Relaxed structures: MgHgZnS3

Films of MgHgZnS3 with (11-20) faces were cut to different thicknesses. Each has the bulk's composition, and bare surfaces. Indices refer to the conventional cell of the ordered crystal (P3m1). The in-plane lattice was held at the bulk's, and all atoms relaxed.

The (11-20) surface of MgHgZnS3 (P3m1), 6.0 Å film, relaxed in PBEsol (VASP):
18
Lattice="9.815 0 0 0 6.8775 0 0 0 16.9707" pbc="T T F"
S 8.897 1.11 6.198
S 5.58 5.764 6.415
S 2.653 3.548 6.506
Mg 6.568 1.017 6.754
Hg 0.264 3.172 6.786
Zn 3.427 5.617 7.028
S 2.406 0.2 8.485
Hg 9.519 0.192 8.485
Zn 3.259 2.44 8.485
S 5.612 2.388 8.485
S 8.83 4.626 8.485
Mg 6.383 4.719 8.485
Zn 3.427 5.617 9.942
Mg 6.568 1.017 10.217
Hg 0.264 3.172 10.185
S 2.653 3.548 10.465
S 5.58 5.764 10.556
S 8.897 1.11 10.773
